Relaxed structures: Pb2ZrTiO6

In Pb2ZrTiO6, every Pb atom was replaced by Mg, Ca or Sr. Each began in the structure of Pb2ZrTiO6, and the atoms and the lattice relaxed within its symmetry.

Ca2ZrTiO6 (Amm2), held on the lattice of Pb2ZrTiO6, relaxed in PBEsol (VASP):
{"group": "Amm2", "cell": {"a": 7.934, "b": 5.771, "c": 5.939}, "sites": [["Ca", "4c", 0.2631, 0, 0.0776], ["O", "4c", 0.2625, 0, 0.4618], ["O", "4d", 0, 0.228, 0.2075], ["O", "4e", 0.5, 0.2454, 0.2121], ["Ti", "2b", 0.5, 0, 0.5276], ["Zr", "2a", 0, 0, 0.4966]]}
